Relaxed structures: PdNiGe2

Films of PdNiGe2 with (010) faces were cut to different thicknesses. Each has the bulk's composition, and bare surfaces. Indices refer to the conventional cell of the ordered crystal (Pmc21). The in-plane lattice was held at the bulk's, and all atoms relaxed.

PdNiGe2 (Pmc21), relaxed in PBEsol:
{"group": "Pmc2_1", "cell": {"a": 3.457, "b": 6.009, "c": 5.565}, "sites": [["Ge", "2a", 0, 0.3531, 0.1886], ["Ge", "2b", 0.5, 0.1883, 0.8167], ["Ni", "2b", 0.5, 0.4426, 0.4925], ["Pd", "2a", 0, 0.0663, 0.5023]]}

The (010) surface of PdNiGe2 (Pmc21), 6.0 Å film, relaxed in PBEsol:
8
Lattice="5.5653 0 0 0 3.4569 0 0 0 18.2129" pbc="T T F"
Pd 2.915 0 6.735
Ge 4.563 1.728 7.215
Ge 0.967 0 8.185
Ni 2.685 1.728 8.755
Ni 5.468 1.728 9.458
Ge 3.75 0 10.028
Ge 1.78 1.728 10.998
Pd 0.133 0 11.478

The (010) surface of PdNiGe2 (Pmc21), 12.0 Å film, relaxed in PBEsol:
16
Lattice="5.5653 0 0 0 3.4569 0 0 0 24.222" pbc="T T F"
Pd 2.943 0 6.747
Ge 4.605 1.728 7.188
Ge 0.983 0 8.164
Ni 2.719 1.728 8.767
Ni 5.492 1.728 9.463
Ge 3.815 0 9.979
Ge 1.725 1.728 10.964
Pd 5.545 0 11.735
Pd 2.762 0 12.487
Ge 4.508 1.728 13.258
Ge 1.032 0 14.243
Ni 2.709 1.728 14.759
Ni 5.502 1.728 15.455
Ge 3.765 0 16.058
Ge 1.823 1.728 17.034
Pd 0.16 0 17.475

The (010) surface of PdNiGe2 (Pmc21), 18.0 Å film, relaxed in PBEsol:
24
Lattice="5.5653 0 0 0 3.4569 0 0 0 30.2311" pbc="T T F"
Pd 2.953 0 6.742
Ge 4.621 1.728 7.18
Ge 0.991 0 8.156
Ni 2.728 1.728 8.762
Ni 5.506 1.728 9.456
Ge 3.827 0 9.964
Ge 1.741 1.728 10.964
Pd 5.554 0 11.72
Pd 2.774 0 12.497
Ge 4.518 1.728 13.241
Ge 1.026 0 14.222
Ni 2.719 1.728 14.772
Ni 5.501 1.728 15.459
Ge 3.808 0 16.009
Ge 1.735 1.728 16.99
Pd 5.556 0 17.734
Pd 2.771 0 18.511
Ge 4.523 1.728 19.267
Ge 1.044 0 20.267
Ni 2.724 1.728 20.775
Ni 5.511 1.728 21.469
Ge 3.774 0 22.075
Ge 1.838 1.728 23.051
Pd 0.171 0 23.489
